Relaxed structures: Ga2AlAs3

One point defect at a time was put into strained Ga2AlAs3: Ga vacancy (site 1 of 2); O interstitial; Cu interstitial. The perfect cell has 24 atoms. Its lattice was held, and the atoms relaxed.

Ga2AlAs3 (Cm), under -1.6% of biaxial strain in the (10-10) plane ({211} on the underlying cubic axes), relaxed in PBE (VASP):
{"group": "Cm", "cell": {"a": 7.094, "b": 4.006, "c": 9.808, "beta": 90.38}, "sites": [["Al", "2a", 0.334, 0, 0.3344], ["As", "2a", 0.1657, 0.5, 0.415], ["As", "2a", 0.3327, 0, 0.0836], ["As", "2a", 0.4992, 0.5, 0.7495], ["Ga", "2a", 0.0009, 0, 0.0005], ["Ga", "2a", 0.1674, 0.5, 0.6669]]}

A neutral Ga vacancy (site 1 of 2) in Ga2AlAs3 (Cm), under -1.6% of biaxial strain in the (10-10) plane ({211} on the underlying cubic axes), 24-atom cell, relaxed in PBE (VASP):
23
Lattice="8.0128 0 0 4.0064 -0.0238 7.0939 -4.0064 -9.8079 0.0329" pbc="T T T"
As 4.006 -7.655 0.048
As 0 -7.354 0.034
Ga 4.006 -0.021 0.043
As 1.838 -0.714 1.098
As 6.175 -0.714 1.098
Al 1.984 -3.199 1.186
Al 6.029 -3.199 1.186
Ga 4.006 -6.568 2.322
Ga 0 -6.549 2.389
As 0 -4.063 2.389
As 4.006 -4.047 2.362
Ga 2.017 -0.03 3.507
Ga 5.996 -0.03 3.507
As 2.013 -7.359 3.587
As 6 -7.359 3.587
Al 8.013 -3.277 4.743
As 8.013 -0.806 4.749
Al 4.006 -3.295 4.755
As 4.006 -0.796 4.8
Ga 1.943 -6.621 5.972
Ga 6.07 -6.621 5.972
As 1.99 -4.11 5.954
As 6.023 -4.11 5.954

A neutral O interstitial in Ga2AlAs3 (Cm), under -1.6% of biaxial strain in the (10-10) plane ({211} on the underlying cubic axes), 24-atom cell, relaxed in PBE (VASP):
25
Lattice="8.0128 0 0 4.0064 -0.0238 7.0939 -4.0064 -9.8079 0.0329" pbc="T T T"
As -0.087 -7.424 0.041
Al 6.06 -3.245 1.078
As 1.986 -0.831 1.115
As 6.055 -0.792 1.097
Al 1.843 -3.272 1.284
As 4.012 -4.032 2.206
Ga 4.021 -6.499 2.294
Ga 0.007 -6.526 2.364
As -0.102 -4.067 2.505
Ga -1.966 -9.763 3.471
Ga 2.071 -9.783 3.474
As 2.041 -7.325 3.504
As 5.999 -7.32 3.522
Al 4.186 -3.183 4.495
As 4.065 -0.747 4.631
Al 8.383 -3.21 4.749
As 8.081 -0.783 4.652
Ga 5.878 -6.657 5.911
Ga 2.022 -6.52 5.85
As 2.379 -4.078 5.861
As 5.699 -4.213 6.107
O 7.482 -3.886 6.054
Ga 0.03 -9.766 7.028
As 7.996 -7.297 7.026
Ga 8.014 -0.081 7.032

A neutral Cu interstitial in Ga2AlAs3 (Cm), under -1.6% of biaxial strain in the (10-10) plane ({211} on the underlying cubic axes), 24-atom cell, relaxed in PBE (VASP):
25
Lattice="8.0128 0 0 4.0064 -0.0238 7.0939 -4.0064 -9.8079 0.0329" pbc="T T T"
Al 2.003 -3.298 1.166
Al 6.01 -3.152 1.214
As 2.003 -0.846 1.196
As 6.01 -0.74 1.2
Ga -0.034 -6.602 2.349
Ga 4.041 -6.602 2.349
As -0.045 -4.097 2.355
As 4.052 -4.097 2.355
Ga 2.003 -0.045 3.538
As 6.01 -7.39 3.585
As 2.003 -7.338 3.578
Cu 2.003 -4.71 3.618
Ga 6.01 -0.035 3.568
Al 4.016 -3.298 4.741
Al 8.004 -3.298 4.741
As 3.998 -0.85 4.739
As 8.021 -0.85 4.739
Ga 6.01 -6.594 5.919
As 6.01 -4.126 5.922
Ga 2.003 -6.57 5.959
As 2.003 -4.07 6.016
As 4.012 -7.392 7.103
As 8.008 -7.392 7.103
Ga 4.027 -0.047 7.076
Ga 7.992 -0.047 7.076
